Relaxed structures: MnHfAs2O8

One point defect at a time was put into MnHfAs2O8: O vacancy (3-fold site); As vacancy (site 1 of 2); Mn-on-As antisite (site 2 of 2). The perfect cell has 36 atoms. Its lattice was held, and the atoms relaxed.

A neutral O vacancy (3-fold site) in MnHfAs2O8 (I-4m2), 36-atom cell, spin-polarized, not the ground state, relaxed in r2SCAN:
35
Lattice="-6.7505 0 0 0 -6.7505 0 -3.3753 -3.3753 9.1992" pbc="T T T"
Mn -6.751 -0.351 0.079
O -6.751 -2.455 0.346
O -3.375 -4.685 1.037
O -3.375 -2.084 1.039
Hf -3.375 -6.756 1.5
As -6.751 -3.765 1.576
O -5.473 -6.8 1.953
O -1.277 -6.8 1.953
O -5.524 -3.287 2.755
O -1.227 -3.287 2.755
As -6.751 -6.752 3.059
Mn -3.375 -3.328 3.074
O -3.375 -7.943 3.428
O -3.375 -5.468 3.39
O -6.751 -5.424 4.081
O -6.751 -7.976 4.203
Hf -6.751 -3.321 4.55
As -3.375 -6.686 4.555
O -4.667 -3.274 5.135
O -2.083 -3.274 5.135
O -4.608 -6.664 5.721
O -2.142 -6.664 5.721
Mn -6.751 -6.748 6.122
As -3.375 -3.24 6.194
O -6.751 -8.874 6.535
O -6.751 -4.625 6.505
O -3.375 -4.582 7.236
O -3.375 -8.728 7.328
Hf -3.375 -6.642 7.572
As -6.751 -3.385 7.651
O -8.059 -6.802 8.114
O -5.442 -6.802 8.114
O -7.995 -3.395 8.815
O -5.506 -3.395 8.815
As -6.751 -6.76 9.176

A neutral O vacancy (3-fold site) in MnHfAs2O8 (I-4m2), 36-atom cell, spin-polarized, not the ground state, relaxed in PBEsol:
35
Lattice="-6.7418 0 0 0 -6.7418 0 -3.3709 -3.3709 9.1999" pbc="T T T"
Mn -6.742 -0.395 0.09
O -6.742 -2.468 0.339
O -3.371 -4.683 1.041
O -3.371 -2.085 1.061
Hf -3.371 -6.748 1.497
As -6.742 -3.78 1.596
O -5.468 -6.795 1.93
O -1.274 -6.795 1.93
O -5.507 -3.275 2.776
O -1.234 -3.275 2.776
As -6.742 -6.74 3.057
Mn -3.371 -3.318 3.077
O -3.371 -7.937 3.411
O -3.371 -5.449 3.367
O -6.742 -5.409 4.09
O -6.742 -7.958 4.227
As -3.371 -6.67 4.55
Hf -6.742 -3.314 4.56
O -4.661 -3.265 5.122
O -2.08 -3.265 5.122
O -4.611 -6.646 5.732
O -2.131 -6.646 5.732
Mn -6.742 -6.738 6.123
As -3.371 -3.228 6.199
O -6.742 -8.855 6.523
O -6.742 -4.625 6.483
O -3.371 -8.705 7.343
O -3.371 -4.571 7.257
Hf -3.371 -6.633 7.566
As -6.742 -3.386 7.651
O -8.049 -6.789 8.091
O -5.435 -6.789 8.091
O -7.992 -3.401 8.829
O -5.491 -3.401 8.829
As -6.742 -6.748 9.172

A neutral O vacancy (3-fold site) in MnHfAs2O8 (I-4m2), 36-atom cell, spin-polarized, not the ground state, relaxed in r2SCAN+rVV10:
35
Lattice="-6.723 0 0 0 -6.723 0 -3.3615 -3.3615 9.1995" pbc="T T T"
Mn -6.723 -0.33 0.074
O -6.723 -2.431 0.348
O -3.362 -4.665 1.045
O -3.362 -2.071 1.038
Hf -3.362 -6.728 1.504
As -6.723 -3.748 1.568
O -5.448 -6.77 1.953
O -1.275 -6.77 1.953
O -5.497 -3.274 2.749
O -1.226 -3.274 2.749
As -6.723 -6.727 3.059
Mn -3.362 -3.316 3.071
O -3.362 -7.917 3.43
O -3.362 -5.443 3.395
O -6.723 -5.401 4.084
O -6.723 -7.948 4.204
Hf -6.723 -3.312 4.548
As -3.362 -6.661 4.559
O -4.651 -3.262 5.13
O -2.072 -3.262 5.13
O -4.594 -6.641 5.724
O -2.129 -6.641 5.724
Mn -6.723 -6.723 6.123
As -3.362 -3.228 6.191
O -6.723 -8.835 6.532
O -6.723 -4.612 6.51
O -3.362 -4.566 7.233
O -3.362 -8.697 7.33
Hf -3.362 -6.615 7.576
As -6.723 -3.37 7.652
O -8.03 -6.781 8.117
O -5.416 -6.781 8.117
O -7.967 -3.375 8.816
O -5.479 -3.375 8.816
As -6.723 -6.733 9.178

A neutral As vacancy (site 1 of 2) in MnHfAs2O8 (I-4m2), 36-atom cell, spin-polarized, not the ground state, relaxed in r2SCAN:
{"group": "I-4m2", "cell": {"a": 6.751, "c": 18.398}, "sites": [["As", "2d", 0, 0.5, 0.75], ["As", "4e", 0, 0, 0.3293], ["As", "4f", 0, 0.5, 0.0769], ["Hf", "2c", 0, 0.5, 0.25], ["Hf", "4f", 0, 0.5, 0.5903], ["Mn", "2b", 0, 0, 0.5], ["Mn", "4e", 0, 0, 0.1194], ["O", "8i", 0, 0.1886, 0.6105], ["O", "8i", 0, 0.1939, 0.9375], ["O", "8i", 0, 0.2032, 0.2773], ["O", "8i", 0, 0.3075, 0.1375], ["O", "8i", 0, 0.3132, 0.8114], ["O", "8i", 0, 0.3134, 0.4849]]}

A neutral As vacancy (site 1 of 2) in MnHfAs2O8 (I-4m2), 36-atom cell, spin-polarized, not the ground state, relaxed in PBEsol:
{"group": "I-4m2", "cell": {"a": 6.742, "c": 18.4}, "sites": [["As", "2d", 0, 0.5, 0.75], ["As", "4e", 0, 0, 0.3295], ["As", "4f", 0, 0.5, 0.0769], ["Hf", "2c", 0, 0.5, 0.25], ["Hf", "4f", 0, 0.5, 0.5902], ["Mn", "2b", 0, 0, 0.5], ["Mn", "4e", 0, 0, 0.1194], ["O", "8i", 0, 0.1888, 0.6094], ["O", "8i", 0, 0.1932, 0.9371], ["O", "8i", 0, 0.2038, 0.2769], ["O", "8i", 0, 0.3063, 0.1381], ["O", "8i", 0, 0.3126, 0.8123], ["O", "8i", 0, 0.3127, 0.4858]]}

A neutral As vacancy (site 1 of 2) in MnHfAs2O8 (I-4m2), 36-atom cell, spin-polarized, not the ground state, relaxed in r2SCAN+rVV10:
{"group": "I-4m2", "cell": {"a": 6.723, "c": 18.399}, "sites": [["As", "2d", 0, 0.5, 0.75], ["As", "4e", 0, 0, 0.3294], ["As", "4f", 0, 0.5, 0.077], ["Hf", "2c", 0, 0.5, 0.25], ["Hf", "4f", 0, 0.5, 0.5901], ["Mn", "2b", 0, 0, 0.5], ["Mn", "4e", 0, 0, 0.1197], ["O", "8i", 0, 0.1888, 0.6103], ["O", "8i", 0, 0.1939, 0.9378], ["O", "8i", 0, 0.2032, 0.2771], ["O", "8i", 0, 0.3069, 0.1376], ["O", "8i", 0, 0.3122, 0.8114], ["O", "8i", 0, 0.3126, 0.4848]]}

A neutral Mn-on-As antisite (site 2 of 2) in MnHfAs2O8 (I-4m2), 36-atom cell, spin-polarized, not the ground state, relaxed in r2SCAN:
{"group": "I-4m2", "cell": {"a": 6.751, "c": 18.398}, "sites": [["As", "2c", 0, 0.5, 0.25], ["As", "4e", 0, 0, 0.3326], ["As", "4f", 0, 0.5, 0.5826], ["Hf", "2b", 0, 0, 0.5], ["Hf", "4e", 0, 0, 0.1647], ["Mn", "2a", 0, 0, 0], ["Mn", "2d", 0, 0.5, 0.75], ["Mn", "4f", 0, 0.5, 0.0838], ["O", "8i", 0, 0.1831, 0.3958], ["O", "8i", 0, 0.1835, 0.7301], ["O", "8i", 0, 0.1866, 0.0628], ["O", "8i", 0, 0.3083, 0.5242], ["O", "8i", 0, 0.3083, 0.8592], ["O", "8i", 0, 0.3087, 0.1915]]}

A neutral Mn-on-As antisite (site 2 of 2) in MnHfAs2O8 (I-4m2), 36-atom cell, spin-polarized, not the ground state, relaxed in PBEsol:
{"group": "I-4m2", "cell": {"a": 6.742, "c": 18.4}, "sites": [["As", "2c", 0, 0.5, 0.25], ["As", "4e", 0, 0, 0.3324], ["As", "4f", 0, 0.5, 0.5824], ["Hf", "2b", 0, 0, 0.5], ["Hf", "4e", 0, 0, 0.1641], ["Mn", "2a", 0, 0, 0], ["Mn", "2d", 0, 0.5, 0.75], ["Mn", "4f", 0, 0.5, 0.0838], ["O", "8i", 0, 0.1841, 0.3966], ["O", "8i", 0, 0.1847, 0.7311], ["O", "8i", 0, 0.1874, 0.0636], ["O", "8i", 0, 0.3084, 0.523], ["O", "8i", 0, 0.3087, 0.8582], ["O", "8i", 0, 0.309, 0.1903]]}

A neutral Mn-on-As antisite (site 2 of 2) in MnHfAs2O8 (I-4m2), 36-atom cell, spin-polarized, not the ground state, relaxed in r2SCAN+rVV10:
{"group": "I-4m2", "cell": {"a": 6.723, "c": 18.399}, "sites": [["As", "2c", 0, 0.5, 0.25], ["As", "4e", 0, 0, 0.3326], ["As", "4f", 0, 0.5, 0.5826], ["Hf", "2b", 0, 0, 0.5], ["Hf", "4e", 0, 0, 0.1647], ["Mn", "2a", 0, 0, 0], ["Mn", "2d", 0, 0.5, 0.75], ["Mn", "4f", 0, 0.5, 0.0837], ["O", "8i", 0, 0.1839, 0.3958], ["O", "8i", 0, 0.1842, 0.73], ["O", "8i", 0, 0.1877, 0.0629], ["O", "8i", 0, 0.308, 0.5242], ["O", "8i", 0, 0.3081, 0.8591], ["O", "8i", 0, 0.3084, 0.1915]]}
